Relaxed structures: HfSiO4

One point defect at a time was put into HfSiO4: Si vacancy; Hf vacancy; Si-on-Hf antisite. The perfect cell has 36 atoms. Its lattice was held, and the atoms relaxed.

A neutral Si vacancy in HfSiO4 (I41/amd), 36-atom cell, spin-polarized, relaxed in PBE:
{"group": "I-4m2", "cell": {"a": 6.646, "c": 18.042}, "sites": [["Hf", "2a", 0, 0, 0], ["Hf", "2d", 0, 0.5, 0.75], ["Hf", "4e", 0, 0, 0.3359], ["Hf", "4f", 0, 0.5, 0.0818], ["O", "8i", 0, 0.1839, 0.1062], ["O", "8i", 0, 0.1852, 0.7733], ["O", "8i", 0, 0.1859, 0.4338], ["O", "8i", 0, 0.315, 0.3101], ["O", "8i", 0, 0.3158, 0.9774], ["O", "8i", 0, 0.3166, 0.6434], ["Si", "2c", 0, 0.5, 0.25], ["Si", "4e", 0, 0, 0.167], ["Si", "4f", 0, 0.5, 0.5828]]}

A neutral Hf vacancy in HfSiO4 (I41/amd), 36-atom cell, spin-polarized, relaxed in PBE:
{"group": "I-4m2", "cell": {"a": 6.646, "c": 18.042}, "sites": [["Hf", "2c", 0, 0.5, 0.25], ["Hf", "4e", 0, 0, 0.3336], ["Hf", "4f", 0, 0.5, 0.5832], ["O", "8i", 0, 0.1822, 0.5614], ["O", "8i", 0, 0.1846, 0.2274], ["O", "8i", 0, 0.1977, 0.8846], ["O", "8i", 0, 0.3133, 0.6911], ["O", "8i", 0, 0.3158, 0.3541], ["O", "8i", 0, 0.3326, 0.021], ["Si", "2b", 0, 0, 0.5], ["Si", "2d", 0, 0.5, 0.75], ["Si", "4e", 0, 0, 0.1667], ["Si", "4f", 0, 0.5, 0.087]]}

A neutral Si-on-Hf antisite in HfSiO4 (I41/amd), 36-atom cell, relaxed in PBE:
36
Lattice="-6.6455 0 0 0 -6.6455 0 3.3228 -3.3228 9.0212" pbc="T T T"
O -4.511 -6.642 0.342
O -2.075 -6.703 0.448
O -4.542 -3.267 1.068
O -2.098 -3.252 1.113
Si -3.399 -6.643 1.506
Hf 0.015 -3.385 1.499
O -0.087 -1.013 1.655
O -0.069 -5.219 2.169
O -3.319 -5.401 2.571
O -3.338 -1.205 2.609
Si -0.035 -6.586 2.972
Hf -3.329 -3.296 3.021
O 1.22 -3.168 3.373
O -1.25 -3.174 3.499
O 1.215 -6.736 4.022
O -1.235 -6.736 4.09
Hf -3.341 -6.658 4.509
Si 0.038 -3.28 4.509
O -3.418 -4.553 4.928
O -3.418 -2.102 4.996
O 0.144 -4.567 5.519
O 0.149 -2.097 5.646
Hf 0.021 -6.647 5.998
Si -3.269 -3.353 6.047
O 2.112 -6.655 6.41
O -2.084 -6.637 6.448
O -1.902 -3.387 6.85
O 2.304 -3.405 7.363
Si -3.325 -6.716 7.513
Hf -0.068 -3.303 7.52
O 0.065 -5.415 7.906
O 0.051 -7.859 7.95
O -3.386 -5.392 8.571
O -3.325 -7.828 8.676
Si 0.017 -6.623 9.02
Si 2.764 -3.877 9.02
